Relaxed structures: HfTi2N3

In HfTi2N3, one N atom in 24 (next to 6 Ti) was replaced by C, O or S. All runs used one cell of 48 atoms, in which the atoms and the lattice relaxed.

HfTi2N3 (P4/nmm), relaxed in r2SCAN:
{"group": "P4/nmm", "origin": 2, "cell": {"a": 3.079, "c": 13.049}, "sites": [["Hf", "2c", 0.25, 0.25, 0.0945], ["N", "2c", 0.25, 0.25, 0.2594], ["N", "2c", 0.25, 0.25, 0.5793], ["N", "2c", 0.25, 0.25, 0.9146], ["Ti", "2c", 0.25, 0.25, 0.4183], ["Ti", "2c", 0.25, 0.25, 0.7378]]}

HfTi2N3 (P4/nmm), relaxed in PBEsol:
{"group": "P4/nmm", "origin": 2, "cell": {"a": 3.061, "c": 12.948}, "sites": [["Hf", "2c", 0.25, 0.25, 0.0932], ["N", "2c", 0.25, 0.25, 0.2594], ["N", "2c", 0.25, 0.25, 0.5797], ["N", "2c", 0.25, 0.25, 0.9136], ["Ti", "2c", 0.25, 0.25, 0.4187], ["Ti", "2c", 0.25, 0.25, 0.7386]]}

HfTi2N3 (P4/nmm), relaxed in r2SCAN+rVV10:
{"group": "P4/nmm", "origin": 2, "cell": {"a": 3.073, "c": 13.014}, "sites": [["Hf", "2c", 0.25, 0.25, 0.0941], ["N", "2c", 0.25, 0.25, 0.2592], ["N", "2c", 0.25, 0.25, 0.5794], ["N", "2c", 0.25, 0.25, 0.9146], ["Ti", "2c", 0.25, 0.25, 0.4183], ["Ti", "2c", 0.25, 0.25, 0.7382]]}

C substituting for N (next to 6 Ti) in HfTi2N3 (P4/nmm), 1 in 24, relaxed in r2SCAN:
{"group": "I4mm", "cell": {"a": 6.162, "c": 26.119}, "sites": [["C", "2a", 0, 0, 0.4602], ["Hf", "2a", 0, 0, 0.2028], ["Hf", "2a", 0, 0, 0.703], ["Hf", "4b", 0, 0.5, 0.2028], ["Hf", "8c", 0.2498, 0.2498, 0.7969], ["N", "2a", 0, 0, 0.12], ["N", "2a", 0, 0, 0.2927], ["N", "2a", 0, 0, 0.6207], ["N", "2a", 0, 0, 0.7931], ["N", "2a", 0, 0, 0.9601], ["N", "4b", 0, 0.5, 0.1203], ["N", "4b", 0, 0.5, 0.2928], ["N", "4b", 0, 0.5, 0.4604], ["N", "8c", 0.2492, 0.2492, 0.0399], ["N", "8c", 0.2495, 0.2495, 0.8795], ["N", "8c", 0.2499, 0.2499, 0.7072], ["Ti", "2a", 0, 0, 0.0403], ["Ti", "2a", 0, 0, 0.381], ["Ti", "2a", 0, 0, 0.5402], ["Ti", "2a", 0, 0, 0.8815], ["Ti", "4b", 0, 0.5, 0.0409], ["Ti", "4b", 0, 0.5, 0.381], ["Ti", "8c", 0.2461, 0.2461, 0.4593], ["Ti", "8c", 0.2491, 0.2491, 0.1192]]}

C substituting for N (next to 6 Ti) in HfTi2N3 (P4/nmm), 1 in 24, relaxed in PBEsol:
{"group": "I4mm", "cell": {"a": 6.126, "c": 25.92}, "sites": [["C", "2a", 0, 0, 0.46], ["Hf", "2a", 0, 0, 0.2034], ["Hf", "2a", 0, 0, 0.7037], ["Hf", "4b", 0, 0.5, 0.2034], ["Hf", "8c", 0.2498, 0.2498, 0.7963], ["N", "2a", 0, 0, 0.1201], ["N", "2a", 0, 0, 0.2931], ["N", "2a", 0, 0, 0.6207], ["N", "2a", 0, 0, 0.7936], ["N", "2a", 0, 0, 0.96], ["N", "4b", 0, 0.5, 0.1203], ["N", "4b", 0, 0.5, 0.2933], ["N", "4b", 0, 0.5, 0.4602], ["N", "8c", 0.2494, 0.2494, 0.0401], ["N", "8c", 0.2496, 0.2496, 0.8795], ["N", "8c", 0.25, 0.25, 0.7067], ["Ti", "2a", 0, 0, 0.0403], ["Ti", "2a", 0, 0, 0.3804], ["Ti", "2a", 0, 0, 0.5403], ["Ti", "2a", 0, 0, 0.881], ["Ti", "4b", 0, 0.5, 0.0407], ["Ti", "4b", 0, 0.5, 0.3806], ["Ti", "8c", 0.2468, 0.2468, 0.4594], ["Ti", "8c", 0.2496, 0.2496, 0.1196]]}

C substituting for N (next to 6 Ti) in HfTi2N3 (P4/nmm), 1 in 24, relaxed in r2SCAN+rVV10:
{"group": "I4mm", "cell": {"a": 6.15, "c": 26.051}, "sites": [["C", "2a", 0, 0, 0.4601], ["Hf", "2a", 0, 0, 0.203], ["Hf", "2a", 0, 0, 0.7033], ["Hf", "4b", 0, 0.5, 0.203], ["Hf", "8c", 0.2498, 0.2498, 0.7967], ["N", "2a", 0, 0, 0.1201], ["N", "2a", 0, 0, 0.2927], ["N", "2a", 0, 0, 0.6207], ["N", "2a", 0, 0, 0.7931], ["N", "2a", 0, 0, 0.9601], ["N", "4b", 0, 0.5, 0.1204], ["N", "4b", 0, 0.5, 0.2928], ["N", "4b", 0, 0.5, 0.4603], ["N", "8c", 0.2492, 0.2492, 0.04], ["N", "8c", 0.2495, 0.2495, 0.8794], ["N", "8c", 0.25, 0.25, 0.7072], ["Ti", "2a", 0, 0, 0.0404], ["Ti", "2a", 0, 0, 0.3807], ["Ti", "2a", 0, 0, 0.5402], ["Ti", "2a", 0, 0, 0.8812], ["Ti", "4b", 0, 0.5, 0.0409], ["Ti", "4b", 0, 0.5, 0.3807], ["Ti", "8c", 0.2463, 0.2463, 0.4593], ["Ti", "8c", 0.2493, 0.2493, 0.1195]]}

O substituting for N (next to 6 Ti) in HfTi2N3 (P4/nmm), 1 in 24, relaxed in r2SCAN:
{"group": "I4mm", "cell": {"a": 6.164, "c": 26.098}, "sites": [["Hf", "2a", 0, 0, 0.2035], ["Hf", "2a", 0, 0, 0.7028], ["Hf", "4b", 0, 0.5, 0.2029], ["Hf", "8c", 0.2496, 0.2496, 0.2974], ["N", "2a", 0, 0, 0.1212], ["N", "2a", 0, 0, 0.2927], ["N", "2a", 0, 0, 0.6206], ["N", "2a", 0, 0, 0.7925], ["N", "2a", 0, 0, 0.9606], ["N", "4b", 0, 0.5, 0.1205], ["N", "4b", 0, 0.5, 0.2927], ["N", "4b", 0, 0.5, 0.4602], ["N", "8c", 0.249, 0.249, 0.5393], ["N", "8c", 0.2498, 0.2498, 0.38], ["N", "8c", 0.2499, 0.2499, 0.7071], ["O", "2a", 0, 0, 0.4599], ["Ti", "2a", 0, 0, 0.042], ["Ti", "2a", 0, 0, 0.3777], ["Ti", "2a", 0, 0, 0.5436], ["Ti", "2a", 0, 0, 0.8798], ["Ti", "4b", 0, 0.5, 0.0404], ["Ti", "4b", 0, 0.5, 0.3814], ["Ti", "8c", 0.2369, 0.2369, 0.9593], ["Ti", "8c", 0.2495, 0.2495, 0.6186]]}

O substituting for N (next to 6 Ti) in HfTi2N3 (P4/nmm), 1 in 24, relaxed in PBEsol:
{"group": "I4mm", "cell": {"a": 6.129, "c": 25.896}, "sites": [["Hf", "2a", 0, 0, 0.2044], ["Hf", "2a", 0, 0, 0.7033], ["Hf", "4b", 0, 0.5, 0.2036], ["Hf", "8c", 0.2497, 0.2497, 0.2966], ["N", "2a", 0, 0, 0.1212], ["N", "2a", 0, 0, 0.2934], ["N", "2a", 0, 0, 0.6205], ["N", "2a", 0, 0, 0.793], ["N", "2a", 0, 0, 0.9603], ["N", "4b", 0, 0.5, 0.1204], ["N", "4b", 0, 0.5, 0.2932], ["N", "4b", 0, 0.5, 0.46], ["N", "8c", 0.2489, 0.2489, 0.5396], ["N", "8c", 0.2495, 0.2495, 0.3799], ["N", "8c", 0.2499, 0.2499, 0.7066], ["O", "2a", 0, 0, 0.4597], ["Ti", "2a", 0, 0, 0.0415], ["Ti", "2a", 0, 0, 0.3773], ["Ti", "2a", 0, 0, 0.5434], ["Ti", "2a", 0, 0, 0.8797], ["Ti", "4b", 0, 0.5, 0.0402], ["Ti", "4b", 0, 0.5, 0.381], ["Ti", "8c", 0.237, 0.237, 0.9595], ["Ti", "8c", 0.2498, 0.2498, 0.6192]]}

O substituting for N (next to 6 Ti) in HfTi2N3 (P4/nmm), 1 in 24, relaxed in r2SCAN+rVV10:
{"group": "I4mm", "cell": {"a": 6.151, "c": 26.028}, "sites": [["Hf", "2a", 0, 0, 0.2038], ["Hf", "2a", 0, 0, 0.703], ["Hf", "4b", 0, 0.5, 0.2032], ["Hf", "8c", 0.2496, 0.2496, 0.2971], ["N", "2a", 0, 0, 0.1213], ["N", "2a", 0, 0, 0.2927], ["N", "2a", 0, 0, 0.6207], ["N", "2a", 0, 0, 0.7925], ["N", "2a", 0, 0, 0.9605], ["N", "4b", 0, 0.5, 0.1206], ["N", "4b", 0, 0.5, 0.2927], ["N", "4b", 0, 0.5, 0.4601], ["N", "8c", 0.249, 0.249, 0.5394], ["N", "8c", 0.2497, 0.2497, 0.3799], ["N", "8c", 0.2499, 0.2499, 0.7071], ["O", "2a", 0, 0, 0.4599], ["Ti", "2a", 0, 0, 0.0419], ["Ti", "2a", 0, 0, 0.3775], ["Ti", "2a", 0, 0, 0.5436], ["Ti", "2a", 0, 0, 0.8797], ["Ti", "4b", 0, 0.5, 0.0404], ["Ti", "4b", 0, 0.5, 0.3812], ["Ti", "8c", 0.2371, 0.2371, 0.9593], ["Ti", "8c", 0.2495, 0.2495, 0.6189]]}

S substituting for N (next to 6 Ti) in HfTi2N3 (P4/nmm), 1 in 24, relaxed in r2SCAN:
{"group": "I4mm", "cell": {"a": 6.2, "c": 26.298}, "sites": [["Hf", "2a", 0, 0, 0.2042], ["Hf", "2a", 0, 0, 0.7038], ["Hf", "4b", 0, 0.5, 0.2031], ["Hf", "8c", 0.2492, 0.2492, 0.2965], ["N", "2a", 0, 0, 0.1216], ["N", "2a", 0, 0, 0.29], ["N", "2a", 0, 0, 0.6235], ["N", "2a", 0, 0, 0.7929], ["N", "2a", 0, 0, 0.9608], ["N", "4b", 0, 0.5, 0.121], ["N", "4b", 0, 0.5, 0.2923], ["N", "4b", 0, 0.5, 0.4598], ["N", "8c", 0.2476, 0.2476, 0.8789], ["N", "8c", 0.2488, 0.2488, 0.0406], ["N", "8c", 0.2498, 0.2498, 0.7069], ["S", "2a", 0, 0, 0.4595], ["Ti", "2a", 0, 0, 0.0427], ["Ti", "2a", 0, 0, 0.3713], ["Ti", "2a", 0, 0, 0.5484], ["Ti", "2a", 0, 0, 0.8793], ["Ti", "4b", 0, 0.5, 0.041], ["Ti", "4b", 0, 0.5, 0.3811], ["Ti", "8c", 0.2283, 0.2283, 0.9592], ["Ti", "8c", 0.2496, 0.2496, 0.6194]]}

S substituting for N (next to 6 Ti) in HfTi2N3 (P4/nmm), 1 in 24, relaxed in PBEsol:
{"group": "I4mm", "cell": {"a": 6.163, "c": 26.092}, "sites": [["Hf", "2a", 0, 0, 0.2046], ["Hf", "2a", 0, 0, 0.7043], ["Hf", "4b", 0, 0.5, 0.2035], ["Hf", "8c", 0.2495, 0.2495, 0.2958], ["N", "2a", 0, 0, 0.1213], ["N", "2a", 0, 0, 0.2906], ["N", "2a", 0, 0, 0.6234], ["N", "2a", 0, 0, 0.7934], ["N", "2a", 0, 0, 0.9604], ["N", "4b", 0, 0.5, 0.1208], ["N", "4b", 0, 0.5, 0.2928], ["N", "4b", 0, 0.5, 0.4598], ["N", "8c", 0.2484, 0.2484, 0.8789], ["N", "8c", 0.2492, 0.2492, 0.0407], ["N", "8c", 0.2498, 0.2498, 0.7065], ["S", "2a", 0, 0, 0.4594], ["Ti", "2a", 0, 0, 0.0422], ["Ti", "2a", 0, 0, 0.3712], ["Ti", "2a", 0, 0, 0.5482], ["Ti", "2a", 0, 0, 0.8791], ["Ti", "4b", 0, 0.5, 0.0409], ["Ti", "4b", 0, 0.5, 0.3807], ["Ti", "8c", 0.2287, 0.2287, 0.9595], ["Ti", "8c", 0.25, 0.25, 0.1198]]}

S substituting for N (next to 6 Ti) in HfTi2N3 (P4/nmm), 1 in 24, relaxed in r2SCAN+rVV10:
{"group": "I4mm", "cell": {"a": 6.187, "c": 26.228}, "sites": [["Hf", "2a", 0, 0, 0.2043], ["Hf", "2a", 0, 0, 0.704], ["Hf", "4b", 0, 0.5, 0.2033], ["Hf", "8c", 0.2492, 0.2492, 0.2962], ["N", "2a", 0, 0, 0.1216], ["N", "2a", 0, 0, 0.29], ["N", "2a", 0, 0, 0.6235], ["N", "2a", 0, 0, 0.7929], ["N", "2a", 0, 0, 0.9607], ["N", "4b", 0, 0.5, 0.121], ["N", "4b", 0, 0.5, 0.2923], ["N", "4b", 0, 0.5, 0.4598], ["N", "8c", 0.2478, 0.2478, 0.8788], ["N", "8c", 0.2489, 0.2489, 0.0406], ["N", "8c", 0.2498, 0.2498, 0.7069], ["S", "2a", 0, 0, 0.4595], ["Ti", "2a", 0, 0, 0.0426], ["Ti", "2a", 0, 0, 0.3712], ["Ti", "2a", 0, 0, 0.5484], ["Ti", "2a", 0, 0, 0.8792], ["Ti", "4b", 0, 0.5, 0.041], ["Ti", "4b", 0, 0.5, 0.3808], ["Ti", "8c", 0.2284, 0.2284, 0.9593], ["Ti", "8c", 0.2496, 0.2496, 0.6196]]}
